Relaxed structures: PtPdSe4

A uniaxial stress strained PtPdSe4 along [010]. Positive strain is tensile. Indices refer to the conventional cell of the ordered crystal (P21/c). The atoms and the rest of the lattice relaxed, so that the only stress is the imposed one.

PtPdSe4 (P21/c), +1% uniaxial strain along [010], relaxed in rev-vdW-DF2 (VASP):
{"group": "P2_1/c", "cell": {"a": 5.918, "b": 7.869, "c": 5.777, "beta": 90.09}, "sites": [["Pd", "2a", 0, 0, 0], ["Pt", "2d", 0.5, 0, 0.5], ["Se", "4e", 0.1204, 0.5964, 0.8893], ["Se", "4e", 0.3807, 0.0954, 0.8868]]}

PtPdSe4 (P21/c), +2% uniaxial strain along [010], relaxed in rev-vdW-DF2 (VASP):
{"group": "P2_1/c", "cell": {"a": 5.913, "b": 7.947, "c": 5.766, "beta": 90.09}, "sites": [["Pd", "2a", 0, 0, 0], ["Pt", "2d", 0.5, 0, 0.5], ["Se", "4e", 0.1203, 0.5959, 0.8897], ["Se", "4e", 0.3808, 0.0949, 0.8872]]}

PtPdSe4 (P21/c), +3% uniaxial strain along [010], relaxed in rev-vdW-DF2 (VASP) (doubtful):
{"group": "P2_1/c", "cell": {"a": 5.908, "b": 8.025, "c": 5.756, "beta": 90.09}, "sites": [["Pd", "2a", 0, 0, 0], ["Pt", "2d", 0.5, 0, 0.5], ["Se", "4e", 0.1203, 0.5954, 0.89], ["Se", "4e", 0.3808, 0.0944, 0.8875]]}

PtPdSe4 (P21/c), +3% uniaxial strain along [010], other dimensions held, relaxed in rev-vdW-DF2 (VASP):
{"group": "P2_1/c", "cell": {"a": 5.925, "b": 8.025, "c": 5.788, "beta": 90.11}, "sites": [["Pd", "2a", 0, 0, 0], ["Pt", "2d", 0.5, 0, 0.5], ["Se", "4e", 0.1207, 0.5941, 0.889], ["Se", "4e", 0.3804, 0.0931, 0.8864]]}
